Relaxed structures: FePd

Films of FePd with (10-10) faces were cut to different thicknesses. Each has the bulk's composition, and bare surfaces. The in-plane lattice was held at the bulk's, and all atoms relaxed.

The (10-10) surface of FePd (P63/mmc), 6.9 Å film, spin-polarized, relaxed in PBEsol (GPAW):
12
Lattice="2.6754 0 0 0 8.5965 0 0 0 19.1648" pbc="T T F"
Fe 0 2.149 6.739
Pd 1.338 4.305 7.238
Pd 1.338 8.59 7.238
Fe 0 6.447 8.09
Fe 1.338 2.149 8.82
Pd 0 0 9.582
Pd 0 4.298 9.582
Fe 1.338 6.447 10.345
Fe 0 2.149 11.075
Pd 1.338 0.006 11.926
Pd 1.338 4.292 11.926
Fe 0 6.447 12.426

The (10-10) surface of FePd (P63/mmc), 9.2 Å film, spin-polarized, relaxed in PBEsol (GPAW):
16
Lattice="2.6754 0 0 0 8.5965 0 0 0 21.4766" pbc="T T F"
Fe 0 2.149 6.768
Pd 1.338 4.305 7.233
Pd 1.338 8.59 7.233
Fe 0 6.447 8.092
Fe 1.338 2.149 8.847
Pd 0 4.323 9.572
Pd 0 8.572 9.572
Fe 1.338 6.447 10.348
Fe 0 2.149 11.129
Pd 1.338 0.025 11.905
Pd 1.338 4.273 11.905
Fe 0 6.447 12.63
Fe 1.338 2.149 13.385
Pd 0 0.006 14.243
Pd 0 4.292 14.243
Fe 1.338 6.447 14.708
